Relaxed structures: InGaAlAs3

Films of InGaAlAs3 with (11-20) faces were cut to different thicknesses. Each has the bulk's composition, and bare surfaces. Indices refer to the conventional cell of the ordered crystal (P3m1). The in-plane lattice was held at the bulk's, and all atoms relaxed.

The (11-20) surface of InGaAlAs3 (P3m1), 4.2 Å film, relaxed in r2SCAN (VASP):
12
Lattice="10.1035 0 0 0 7.1187 0 0 0 15.0818" pbc="T T F"
As 4.479 1.035 6.125
As 0.856 5.698 6.337
As 7.683 3.406 6.37
Al 6.627 1.382 7.214
In 3.282 6.119 7.249
Ga 9.909 3.716 7.286
Ga 9.909 0.156 7.796
In 3.282 2.56 7.833
Al 6.627 4.941 7.867
As 0.856 2.138 8.745
As 7.683 6.966 8.712
As 4.479 4.595 8.956

The (11-20) surface of InGaAlAs3 (P3m1), 6.2 Å film, relaxed in r2SCAN (VASP):
18
Lattice="10.1035 0 0 0 7.1187 0 0 0 17.1637" pbc="T T F"
As 4.359 1.265 6.15
As 7.584 3.546 6.385
As 0.666 5.915 6.353
In 3.251 6.113 6.778
Al 6.646 1.368 6.944
Ga 9.923 3.719 6.978
In 3.573 2.15 8.582
As 0.888 2.166 8.582
Al 6.922 4.543 8.582
As 4.454 4.622 8.582
Ga 0.058 6.905 8.582
As 7.653 6.95 8.582
Al 6.646 1.368 10.22
Ga 9.923 3.719 10.186
In 3.251 6.113 10.385
As 7.584 3.546 10.778
As 0.666 5.915 10.81
As 4.359 1.265 11.014

The (11-20) surface of InGaAlAs3 (P3m1), 8.3 Å film, relaxed in r2SCAN (VASP):
24
Lattice="10.1035 0 0 0 7.1187 0 0 0 19.2455" pbc="T T F"
As 4.384 1.244 6.084
As 7.571 3.556 6.408
As 0.662 5.919 6.377
In 3.227 6.172 6.894
Al 6.613 1.407 7.05
Ga 9.876 3.769 7.106
In 3.477 2.249 8.37
Al 6.865 4.627 8.508
Ga 0.015 6.988 8.51
As 4.414 4.669 8.645
As 0.831 2.23 8.655
As 7.634 7.001 8.656
As 4.414 1.11 10.6
As 7.634 3.442 10.589
As 0.831 5.789 10.59
Al 6.865 1.067 10.738
Ga 0.015 3.429 10.735
In 3.477 5.809 10.875
Ga 9.876 0.209 12.139
Al 6.613 4.966 12.195
In 3.227 2.613 12.351
As 7.571 7.115 12.837
As 0.662 2.36 12.868
As 4.384 4.803 13.161
